Computed properties of Ta3NbC4 (Fmm2)

Ta3NbC4 was derived from WC (P-6m2) by replacing 25% of the W by Nb in an ordered pattern, then replacing W by Ta.

We optimised the atoms and lattice with plane-wave r2SCAN in our DFT code, keeping the symmetry. For comparison we relaxed it with the hybrid HSE06 (our DFT code), PBEsol (our DFT code) and the machine-learned potential PET-OMat-S.

Computing times, on virtual CPUs of a shared AMD EPYC server
Method | k-points | One run
r2SCAN (our DFT code) | 10×10×10 | 1.9 min on 1 CPU
r2SCAN (GPAW) | 10×10×10 | not given
PBEsol (our DFT code) | 10×10×10 | 62 s on 1 CPU
rMS-RPBEl (VASP) | 10×10×10 | not given
r2SCAN+rVV10 (our DFT code) | 10×10×10 | 1.8 min on 2 CPUs
HSE06 (our DFT code) | 8×8×8 | 65 s on 6 CPUs
PET-OMat-S | n/a | under 1 s on 1 CPU
PBEsol+DMFT (w2dynamics) | 8×8×8 | not given
One run is the wall time to compute the 8-atom cell from scratch, at fixed geometry with those k-points, plus any analysis of its bands, orbitals and charges, which differs between methods. DMFT's k-points and times are for primitive cells, which can have fewer atoms, and one run covers its bands and all the iterations of its loop.

The formation energy's elemental references include diamond-cubic C. HSE06 tends to make a metal's bands too wide and its moments too large, so a GGA is often nearer to measurement. The density of states is a broadened average over interpolated bands, and can be 20% or more from the value at the Fermi level itself.

Method | Formation energy (eV/atom) | Volume per atom (Å³) | Bulk modulus (GPa) | Density of states at E_F (states/eV per atom)
r2SCAN | −0.288 | 11.52 | n/a | 0.80
HSE06 | −0.251 | 11.41 | n/a | 0.65
PBEsol | −0.245 | 11.32 | n/a | 0.81
PET-OMat-S | −0.208 | 11.64 | 272 | n/a

It has no band gap in r2SCAN, and the states at the Fermi level are mainly Ta d and Nb d. It has none in HSE06 either. Dynamical mean-field theory (PBEsol+DMFT in w2dynamics; U = 3 eV and J = 0.48 eV on Nb d) describes the paramagnet at 600 K. Such results depend on U and J. The paramagnet is a Fermi liquid. It has a mass enhancement of 1.0 and no large unscreened d moment.

At 0 K, PET-OMat-S finds no imaginary vibration in a supercell of 64 atoms.

The crystal is orthorhombic (Fmm2). Its primitive cell in POSCAR format:
Ta3NbC4
1.0
-3.0496 0 -2.8621
3.0496 0 -2.8621
0 -5.2817 2.8621
C Nb Ta
4 1 3
Direct
0.5807 0.5807 0.665
0.5841 0.0841 0.1683
0.0841 0.5841 0.1683
0.0843 0.0843 0.665
0.9996 0.9996 0.9992
0.9985 0.5013 0.4998
0.5013 0.9985 0.4998
0.5007 0.5007 0.0014